Mg4Ag3Sn (R-3m)

The starting structure is a calculated one from the Alexandria database (agm005936888).

How was it computed?
Structure relaxed by r2SCAN in our DFT code. Relaxed separately: PBEsol (our DFT code) and the machine-learned potential MACE-MPA-0.

Computing times, on virtual CPUs of a shared AMD EPYC server
Method | k-points | One run
r2SCAN (our DFT code) | 10×10×10 | 1.7 min on 1 CPU
r2SCAN (VASP) | 10×10×10 | not given
PBEsol (our DFT code) | 10×10×10 | 67 s on 1 CPU
r2SCAN+D3(BJ)-ATM+SOC (our DFT code) | 10×10×10 | 56 s on 4 CPUs
HSE06 (our DFT code) | 10×10×10 | 63 s on 16 CPUs
HSEsol (our DFT code) | 10×10×10 | 65 s on 16 CPUs
MACE-MPA-0 | n/a | under 1 s on 1 CPU
One run is the wall time to compute the 8-atom cell from scratch, at fixed geometry with those k-points, plus any analysis of its bands, orbitals and charges, which differs between methods.

The density of states is a broadened average over interpolated bands, and can be 20% or more from the value at the Fermi level itself.

Where are the atoms?
data_Mg4Ag3Sn
_symmetry_space_group_name_H-M 'R-3m'
_symmetry_Int_Tables_number 166
_cell_length_a 4.749
_cell_length_b 4.749
_cell_length_c 23.749
_cell_angle_alpha 90
_cell_angle_beta 90
_cell_angle_gamma 120
loop_
_atom_site_label
_atom_site_fract_x
_atom_site_fract_y
_atom_site_fract_z
Mg1 0 0 0.1189
Mg2 0 0 0.3717
Ag1 0 0 0
Ag2 0 0 0.2541
Sn1 0 0 0.5

What does the calculation predict?
Property | Method and value
Formation energy (eV/atom) | r2SCAN gives −0.164, PBEsol gives −0.207, MACE-MPA-0 gives −0.205
Volume per atom (Å³) | r2SCAN gives 19.33, PBEsol gives 18.98, MACE-MPA-0 gives 19.71
Bulk modulus (GPa) | PBEsol gives 64, MACE-MPA-0 gives 50
Density of states at E_F (states/eV per atom) | r2SCAN gives 0.27, PBEsol gives 0.29
Highest phonon at Γ (cm⁻¹) | PBEsol gives 237, MACE-MPA-0 gives 209

It has no band gap in r2SCAN. It has none in HSE06 or HSEsol either.

What is known of its stability?
At 0 K, PBEsol finds no imaginary vibration at the zone centre.